Relaxed structures: Hf2RuNi

The Ni and Ru atoms of Hf2RuNi were arranged in different patterns on the sites that they share. All patterns used one cell of 16 atoms with 8 of these sites, and the atoms and the lattice relaxed.

Hf2RuNi (P4/mmm), relaxed in PBE (VASP):
{"group": "P4/mmm", "cell": {"a": 3.203, "c": 6.461}, "sites": [["Hf", "2g", 0, 0, 0.2536], ["Ni", "1d", 0.5, 0.5, 0.5], ["Ru", "1c", 0.5, 0.5, 0]]}

Hf2RuNi (I4/mmm), relaxed in PBE (VASP):
{"group": "I4/mmm", "cell": {"a": 4.548, "c": 6.439}, "sites": [["Hf", "4d", 0, 0.5, 0.25], ["Ni", "2b", 0, 0, 0.5], ["Ru", "2a", 0, 0, 0]]}

Hf2RuNi (Cmmm), relaxed in PBE (VASP):
{"group": "Cmmm", "cell": {"a": 6.377, "b": 13.083, "c": 3.187}, "sites": [["Hf", "4e", 0.25, 0.25, 0], ["Hf", "4g", 0.2445, 0, 0], ["Ni", "4j", 0, 0.1355, 0.5], ["Ru", "4j", 0, 0.3776, 0.5]]}
